Relaxed structures: Ga8P7As

One point defect at a time was put into Ga8P7As: P vacancy (site 7 of 7); Ga vacancy (site 3 of 8). The perfect cell has 32 atoms. Its lattice was held, and the atoms relaxed.

Ga8P7As (Cm), relaxed in r2SCAN:
{"group": "Cm", "cell": {"a": 16.88, "b": 3.874, "c": 12.846, "beta": 128.5}, "sites": [["As", "2a", 0.156, 0.5, 0.7186], ["Ga", "2a", 0.0002, 0, 0.0019], ["Ga", "2a", 0.1243, 0.5, 0.8794], ["Ga", "2a", 0.125, 0, 0.375], ["Ga", "2a", 0.2492, 0.5, 0.2503], ["Ga", "2a", 0.2548, 0, 0.7512], ["Ga", "2a", 0.3741, 0, 0.1241], ["Ga", "2a", 0.3759, 0.5, 0.6246], ["Ga", "2a", 0.4964, 0, 0.4937], ["P", "2a", 0.0303, 0, 0.8452], ["P", "2a", 0.0307, 0.5, 0.3417], ["P", "2a", 0.1562, 0, 0.2191], ["P", "2a", 0.2814, 0.5, 0.0954], ["P", "2a", 0.2825, 0, 0.5925], ["P", "2a", 0.4051, 0.5, 0.4668], ["P", "2a", 0.4075, 0, 0.9706]]}

Ga8P7As (started in Cm), relaxed in PBEsol (doubtful: it relaxed to a cell whose proportions differ from the given one's by over 8%):
32
Lattice="0 -7.7312 0 8.42 -1.9328 -0.0009 0.4421 1.9328 10.0307" pbc="T T T"
Ga 8.408 -5.798 0.019
Ga 8.408 -1.932 0.019
P 3.977 -5.798 0.958
P 3.977 -1.933 0.958
Ga 5.309 -7.731 1.244
Ga 5.309 -3.865 1.244
P 0.883 -3.866 2.198
P 0.883 0 2.198
Ga 2.2 -5.798 2.511
Ga 2.2 -1.933 2.511
P 6.213 -7.732 3.425
P 6.213 -3.866 3.425
Ga 7.534 -5.798 3.76
Ga 7.534 -1.933 3.76
P 3.099 -5.799 4.682
P 3.099 -1.933 4.682
Ga 4.421 -7.731 4.949
Ga 4.421 -3.866 4.949
P 8.452 -5.799 5.941
P 8.452 -1.933 5.941
Ga 1.35 -5.798 6.265
Ga 1.35 -1.933 6.265
As 5.314 -3.866 7.207
As 5.314 0 7.207
Ga 6.721 -5.798 7.534
Ga 6.721 -1.933 7.534
P 2.186 -5.798 8.478
P 2.186 -1.933 8.478
Ga 3.495 -3.865 8.823
Ga 3.495 0 8.823
P 7.539 -5.798 9.736
P 7.539 -1.933 9.736

Ga8P7As (Cm), relaxed in r2SCAN+rVV10:
{"group": "Cm", "cell": {"a": 16.834, "b": 3.864, "c": 12.812, "beta": 128.5}, "sites": [["As", "2a", 0.156, 0.5, 0.7186], ["Ga", "2a", 0.0002, 0, 0.0019], ["Ga", "2a", 0.1243, 0.5, 0.8794], ["Ga", "2a", 0.125, 0, 0.375], ["Ga", "2a", 0.2492, 0.5, 0.2503], ["Ga", "2a", 0.2548, 0, 0.7512], ["Ga", "2a", 0.374, 0, 0.1241], ["Ga", "2a", 0.376, 0.5, 0.6246], ["Ga", "2a", 0.4964, 0, 0.4937], ["P", "2a", 0.0303, 0, 0.8452], ["P", "2a", 0.0308, 0.5, 0.3417], ["P", "2a", 0.1562, 0, 0.2191], ["P", "2a", 0.2814, 0.5, 0.0954], ["P", "2a", 0.2825, 0, 0.5925], ["P", "2a", 0.4052, 0.5, 0.4668], ["P", "2a", 0.4074, 0, 0.9706]]}

A neutral P vacancy (site 7 of 7) in Ga8P7As (Cm), 32-atom cell, relaxed in r2SCAN:
31
Lattice="0 -7.7479 0 8.4399 -1.937 -0.0006 0.4435 1.937 10.0534" pbc="T T T"
P 3.971 -5.841 0.936
P 3.965 -1.902 0.926
Ga 5.367 -7.753 1.245
Ga 5.048 -3.865 1.494
P 0.817 -3.842 2.072
P 0.808 -0.023 2.112
Ga 2.138 -5.812 2.476
Ga 2.153 -1.931 2.495
P 6.235 -7.748 3.441
P 6.266 -3.871 3.461
Ga 7.589 -5.83 3.748
Ga 7.572 -1.914 3.809
P 3.139 -5.809 4.682
P 3.112 -1.941 4.655
Ga 4.454 -3.849 5.024
Ga 4.466 -0.03 5.006
P 8.477 -5.812 5.944
P 8.486 -1.933 6.026
Ga 1.37 -1.934 6.247
Ga 1.382 -5.81 6.258
As 5.441 -3.757 7.286
As 5.447 -0.129 7.276
Ga 6.678 -5.818 7.516
Ga 7.114 -1.948 8.048
P 2.209 -5.813 8.478
P 2.184 -1.929 8.468
Ga 3.515 -3.861 8.791
Ga 3.533 -0.008 8.765
P 7.54 -5.816 9.704
Ga 8.706 -3.772 9.878
Ga 8.723 -0.108 9.899

A neutral P vacancy (site 7 of 7) in Ga8P7As (Cm), 32-atom cell, relaxed in PBEsol (doubtful: it relaxed to a cell whose proportions differ from the given one's by over 8%):
31
Lattice="0 -7.7312 0 8.42 -1.9328 -0.0009 0.4421 1.9328 10.0307" pbc="T T T"
P 3.965 -5.824 0.931
P 3.955 -1.894 0.919
Ga 5.353 -7.734 1.237
Ga 5.07 -3.851 1.46
P 0.81 -3.83 2.057
P 0.804 -0.021 2.107
Ga 2.134 -5.794 2.466
Ga 2.148 -1.928 2.485
P 6.221 -7.73 3.431
P 6.257 -3.862 3.451
Ga 7.574 -5.817 3.74
Ga 7.555 -1.908 3.809
P 3.102 -1.937 4.641
P 3.13 -5.798 4.672
Ga 4.444 -3.841 5.004
Ga 4.455 -0.032 4.992
P 8.456 -5.799 5.932
P 8.456 -1.929 6.029
Ga 1.376 -5.798 6.247
Ga 1.365 -1.929 6.233
As 5.431 -3.734 7.27
As 5.445 -0.151 7.26
Ga 6.653 -5.807 7.495
Ga 7.114 -1.952 8.074
P 2.194 -5.804 8.466
P 2.174 -1.922 8.451
Ga 3.526 -0.006 8.741
Ga 3.5 -3.854 8.772
P 7.523 -5.806 9.677
Ga 8.673 -3.752 9.851
Ga 8.687 -0.128 9.886

A neutral P vacancy (site 7 of 7) in Ga8P7As (Cm), 32-atom cell, relaxed in r2SCAN+rVV10:
31
Lattice="0 -7.7272 0 8.4172 -1.9318 -0.0007 0.4422 1.9318 10.0264" pbc="T T T"
P 3.965 -5.822 0.931
P 3.957 -1.896 0.92
Ga 5.353 -7.731 1.239
Ga 5.055 -3.852 1.472
P 0.813 -3.829 2.059
P 0.806 -0.022 2.107
Ga 2.133 -5.792 2.465
Ga 2.149 -1.926 2.486
P 6.219 -7.727 3.431
P 6.253 -3.861 3.449
Ga 7.571 -5.814 3.738
Ga 7.553 -1.908 3.805
P 3.103 -1.936 4.641
P 3.13 -5.794 4.669
Ga 4.444 -3.839 5.007
Ga 4.455 -0.031 4.992
P 8.454 -5.796 5.928
P 8.459 -1.928 6.019
Ga 1.377 -5.795 6.244
Ga 1.366 -1.929 6.232
As 5.424 -3.745 7.267
As 5.434 -0.136 7.257
Ga 6.657 -5.804 7.495
Ga 7.095 -1.947 8.044
P 2.175 -1.923 8.448
P 2.197 -5.8 8.461
Ga 3.523 -0.007 8.74
Ga 3.501 -3.852 8.769
P 7.522 -5.801 9.677
Ga 8.671 -3.75 9.847
Ga 8.689 -0.118 9.879

A neutral Ga vacancy (site 3 of 8) in Ga8P7As (Cm), 32-atom cell, relaxed in r2SCAN:
31
Lattice="0 -7.7479 0 8.4399 -1.937 -0.0006 0.4435 1.937 10.0534" pbc="T T T"
Ga 8.398 -9.644 0.029
Ga 8.386 -5.852 0.026
P 4.031 -5.82 0.969
P 4.046 -1.916 0.955
Ga 5.334 -3.875 1.248
P 0.88 -3.87 2.204
P 0.902 -0.002 2.2
Ga 2.236 -5.806 2.48
Ga 2.245 -1.939 2.47
P 6.214 -7.754 3.336
P 6.242 -3.872 3.439
Ga 7.541 -1.905 3.747
Ga 7.52 -5.849 3.752
P 3.107 -5.809 4.684
P 3.109 -1.937 4.681
Ga 4.454 -7.747 4.892
Ga 4.439 -3.875 4.958
P 8.449 -5.82 5.974
P 8.468 -1.932 5.951
Ga 1.358 -5.809 6.285
Ga 1.347 -1.943 6.269
As 5.322 -3.878 7.232
As 5.32 0.005 7.206
Ga 6.74 -5.814 7.628
Ga 6.737 -1.935 7.556
P 2.194 -5.801 8.506
P 2.171 -1.945 8.498
Ga 3.522 -3.868 8.889
Ga 3.507 -0.003 8.882
P 7.572 -1.933 9.758
P 7.461 -5.817 9.869

A neutral Ga vacancy (site 3 of 8) in Ga8P7As (Cm), 32-atom cell, relaxed in PBEsol (doubtful: it relaxed to a cell whose proportions differ from the given one's by over 8%):
31
Lattice="0 -7.7312 0 8.42 -1.9328 -0.0009 0.4421 1.9328 10.0307" pbc="T T T"
Ga 8.362 -9.616 0.037
Ga 8.351 -5.85 0.036
P 4.075 -5.896 0.975
P 4.093 -1.826 0.958
Ga 5.278 -3.869 1.236
P 0.896 -3.861 2.196
P 0.901 -0.003 2.196
Ga 2.261 -1.928 2.445
Ga 2.248 -5.8 2.456
P 6.186 -7.734 3.232
P 6.23 -3.866 3.415
Ga 7.504 -5.847 3.739
Ga 7.512 -1.889 3.731
P 3.102 -5.8 4.666
P 3.108 -1.928 4.665
Ga 4.47 -7.727 4.852
Ga 4.435 -3.868 4.938
P 8.443 -1.928 5.929
P 8.422 -5.808 5.966
Ga 1.356 -5.796 6.269
Ga 1.349 -1.939 6.257
As 5.299 -3.872 7.22
As 5.294 0.009 7.186
Ga 6.727 -1.929 7.544
Ga 6.732 -5.802 7.643
P 2.174 -5.786 8.491
P 2.161 -1.944 8.494
Ga 3.51 -3.863 8.895
Ga 3.491 0 8.884
P 7.543 -1.93 9.746
P 7.379 -5.806 9.918

A neutral Ga vacancy (site 3 of 8) in Ga8P7As (Cm), 32-atom cell, relaxed in r2SCAN+rVV10:
31
Lattice="0 -7.7272 0 8.4172 -1.9318 -0.0007 0.4422 1.9318 10.0264" pbc="T T T"
Ga 8.368 -9.616 0.033
Ga 8.358 -5.84 0.031
P 4.042 -5.838 0.969
P 4.058 -1.877 0.953
Ga 5.305 -3.865 1.241
P 0.886 -3.86 2.197
P 0.9 -0.002 2.195
Ga 2.238 -5.794 2.467
Ga 2.248 -1.93 2.456
P 6.193 -7.731 3.292
P 6.227 -3.862 3.425
Ga 7.501 -5.837 3.74
Ga 7.516 -1.896 3.734
P 3.1 -5.795 4.67
P 3.102 -1.93 4.667
Ga 4.453 -7.725 4.869
Ga 4.43 -3.864 4.942
P 8.443 -1.927 5.932
P 8.422 -5.805 5.961
Ga 1.355 -5.793 6.268
Ga 1.345 -1.938 6.253
As 5.303 -3.867 7.213
As 5.299 0.005 7.185
Ga 6.722 -1.929 7.537
Ga 6.722 -5.799 7.618
P 2.181 -5.785 8.485
P 2.163 -1.942 8.481
Ga 3.512 -3.861 8.874
Ga 3.495 -0.002 8.865
P 7.548 -1.928 9.735
P 7.415 -5.801 9.868
